Relaxed structures: VNiSi

One point defect at a time was put into VNiSi: Si vacancy; V vacancy. The perfect cell has 24 atoms. Its lattice was held, and the atoms relaxed.

A neutral Si vacancy in VNiSi (F-43m), 24-atom cell, spin-polarized, relaxed in PBEsol (GPAW):
{"group": "F-43m", "cell": {"a": 10.862}, "sites": [["Ni", "16e", 0.1222, 0.1222, 0.6222], ["Ni", "16e", 0.1263, 0.1263, 0.1263], ["Si", "4c", 0.25, 0.25, 0.25], ["Si", "24f", 0, 0, 0.2481], ["V", "4a", 0, 0, 0], ["V", "4b", 0, 0, 0.5], ["V", "24g", 0.0071, 0.25, 0.75]]}

A neutral V vacancy in VNiSi (F-43m), 24-atom cell, spin-polarized, relaxed in PBEsol (GPAW):
{"group": "F-43m", "cell": {"a": 10.862}, "sites": [["Ni", "16e", 0.1245, 0.1245, 0.6245], ["Ni", "16e", 0.1286, 0.1286, 0.1286], ["Si", "4c", 0.25, 0.25, 0.25], ["Si", "4d", 0.25, 0.25, 0.75], ["Si", "24f", 0, 0, 0.2446], ["V", "4b", 0, 0, 0.5], ["V", "24g", 0.0004, 0.25, 0.25]]}
